Tetragonal Hf6TiMnPd4 from first principles

This crystal was derived from Hf3TiPd2 (P4mm) by replacing 50% of the Ti by Mn in an ordered pattern.

r2SCAN: meta-GGA DFT (our DFT code), gave the structure
PBEsol: plane-wave DFT (our DFT code), relaxed for itself
SevenNet-0: machine-learned potential, relaxed for itself

Computing times, on virtual CPUs of a shared AMD EPYC server
Method | k-points | One run
r2SCAN (our DFT code) | 6×6×6 | 3.3 min on 2 CPUs
r2SCAN (VASP) | 6×6×6 | not given
PBEsol (our DFT code) | 6×6×6 | 3 min on 1 CPU
r2SCAN (our DFT code, second run) | 6×6×6 | 2.3 min on 2 CPUs
SevenNet-0 | n/a | under 1 s on 1 CPU
PBEsol+DMFT (w2dynamics) | 8×8×8 | not given
One run is the wall time to compute the 12-atom cell from scratch, at fixed geometry with those k-points, plus any analysis of its bands, orbitals and charges, which differs between methods. DMFT's k-points and times are for primitive cells, which can have fewer atoms, and one run covers its bands and all the iterations of its loop.

r2SCAN tends to overstate a metal's moments. The formation energy's elemental references include antiferromagnetic fcc Mn. The density of states is a broadened average over interpolated bands, and can be 20% or more from the value at the Fermi level itself. Bulk Hf6TiMnPd4 was computed with parallel spins. At its relaxed geometry under PBEsol, the lower of two antiparallel starts ends about 30 meV per magnetic atom lower, so the moment, gap and stability given are not the ground state's. That test may not hold for r2SCAN, which finds much larger moments.

The crystal is tetragonal (I4mm). Its primitive cell in extended XYZ format, in Å:
12
Lattice="-3.2437 3.2437 0 -3.2437 -3.2437 0 3.2437 0 10.4802" pbc="T T T"
Mn -1.622 -1.622 8.718
Ti -1.622 1.622 8.631
Pd 0 0 7.173
Pd -3.244 0 7.173
Pd -1.622 -1.622 1.594
Pd -1.622 1.622 1.719
Hf -3.244 0 10.473
Hf 0 0 10.473
Hf 0 0 3.46
Hf -3.244 0 3.46
Hf -1.622 -1.622 5.517
Hf -1.622 1.622 5.45

Formation energy (eV/atom): PBEsol gives −0.413, SevenNet-0 gives −0.468
Spin moment per atom (μB): PBEsol gives 0.21
Volume per atom (Å³): PBEsol gives 17.75, SevenNet-0 gives 18.51
Density of states within 0.4 eV of E_F (states/eV per atom): PBEsol gives 0.81

The hybrid HSE06 in our DFT code has no result, as its electronic state failed the program's own checks. Dynamical mean-field theory (PBEsol+DMFT in w2dynamics; U = 6 eV and J = 0.76 eV on Mn d; U = 5.1 eV and J = 0.7 eV on Pd d; U = 3.7 eV and J = 0.57 eV on Ti d) describes the paramagnet at 600 K. Such results depend on U and J. The paramagnet is a metal whose carriers scatter off the localised d electrons of Mn, so no mass enhancement is given. It has unscreened d moments of up to 3.4 μB.

At 0 K, SevenNet-0 finds it unstable, with imaginary vibration at the zone centre (down to 33i cm⁻¹). Its r2SCAN energy of mixing from Hf3TiPd2 and Hf3MnPd2 in the P4mm structure is +29 meV/atom.